Relaxed structures: SnP

The crystal structure of SnP was changed from I4mm to NiAs type, wurtzite or rocksalt. The composition was held, and the atoms and the lattice relaxed within each structure's symmetry.

SnP (I4mm), relaxed in PBE (GPAW):
{"group": "I4mm", "cell": {"a": 3.863, "c": 6.067}, "sites": [["P", "2a", 0, 0, 0.569], ["Sn", "2a", 0, 0, 0.003]]}

SnP (P63/mmc), started as NiAs type, relaxed in PBE (GPAW):
{"group": "P6_3/mmc", "cell": {"a": 3.869, "c": 6.86}, "sites": [["P", "2c", "1/3", "2/3", 0.25], ["Sn", "2a", 0, 0, 0]]}

SnP (P63/mmc), started as wurtzite, unstable to distortion according to a learned potential, relaxed in PBE (GPAW):
{"group": "P6_3/mmc", "cell": {"a": 4.68, "c": 5.525}, "sites": [["P", "2c", "1/3", "2/3", 0.25], ["Sn", "2d", "1/3", "2/3", 0.75]]}

SnP (Fm-3m), relaxed in PBE (GPAW):
{"group": "Fm-3m", "cell": {"a": 5.583}, "sites": [["P", "4a", 0, 0, 0], ["Sn", "4b", 0, 0, 0.5]]}
